Relaxed structures: Ta3NbS8

In Ta3NbS8, one S atom in 16 (site 1 of 4) was replaced by P, Cl or Se. All runs used one cell of 24 atoms, in which the atoms and the lattice relaxed.

P substituting for S (site 1 of 4) in Ta3NbS8 (Pmm2), 1 in 16, relaxed in PBE+D3(BJ) (GPAW):
24
Lattice="-6.603 0 0 3.3015 -0.0027 5.7245 0 11.4496 -0.0051" pbc="T T T"
Ta -3.301 5.749 0.028
Ta 0 5.785 -0.003
S -4.953 9.867 0.936
S -1.65 9.867 0.936
S -4.961 1.535 0.954
S -1.642 1.535 0.954
S -3.301 4.163 1.907
S 0 4.205 1.904
S -3.301 7.33 1.909
S 0 7.324 1.943
Ta -4.926 5.749 2.851
Ta -1.677 5.749 2.851
Nb -4.929 11.39 2.87
Nb -1.674 11.39 2.87
S 0 1.515 3.815
S -3.301 1.552 3.825
S -3.301 9.835 3.82
P 0 9.834 3.785
S -1.652 4.2 4.771
S 1.652 4.2 4.771
S -1.622 7.323 4.757
S 1.622 7.323 4.757
Ta -3.301 11.431 5.693
Ta 0 11.412 5.717

Cl substituting for S (site 1 of 4) in Ta3NbS8 (Pmm2), 1 in 16, relaxed in PBE+D3(BJ) (GPAW):
24
Lattice="-6.597 0 0 3.2985 0.0007 5.711 0 11.7785 0.0014" pbc="T T T"
Ta -3.298 5.87 0.009
Ta 0 5.864 0.001
Ta -3.298 0.043 0.082
S -4.953 1.611 0.948
S -1.644 1.611 0.948
S -4.956 10.226 0.94
S -1.641 10.226 0.94
S -3.298 4.297 1.905
S 0 4.301 1.909
S -3.298 7.449 1.904
S 0 7.437 1.903
Nb -4.87 0.032 2.82
Nb -1.727 0.032 2.82
Ta -4.941 5.871 2.852
Ta -1.656 5.871 2.852
S 0 1.504 3.811
S -3.298 1.614 3.812
S -3.298 10.217 3.819
Cl 0 10.208 3.816
S -1.646 4.301 4.758
S 1.646 4.301 4.758
S -1.651 7.436 4.761
S 1.651 7.436 4.761
Ta -3.298 0.034 5.704

Se substituting for S (site 1 of 4) in Ta3NbS8 (Pmm2), 1 in 16, relaxed in PBE+D3(BJ) (GPAW):
24
Lattice="-6.6171 0 0 3.3086 -0.0011 5.7276 0 11.6865 -0.0023" pbc="T T T"
Ta -3.309 0.036 0.029
Ta -3.309 5.832 0.021
S -4.97 10.157 0.949
S -1.647 10.157 0.949
S -4.974 1.593 0.953
S -1.643 1.593 0.953
S -3.309 4.25 1.905
S 0 4.273 1.916
S -3.309 7.421 1.906
S 0 7.38 1.909
Nb -4.907 0.028 2.866
Nb -1.71 0.028 2.866
Ta -4.935 5.831 2.856
Ta -1.682 5.831 2.856
S 0 1.539 3.816
S -3.309 1.622 3.83
Se 0 10.006 3.812
S -3.309 10.122 3.824
S -1.645 4.264 4.768
S 1.645 4.264 4.768
S -1.651 7.388 4.772
S 1.651 7.388 4.772
Ta -3.309 0.031 5.697
Ta -3.309 5.82 5.717
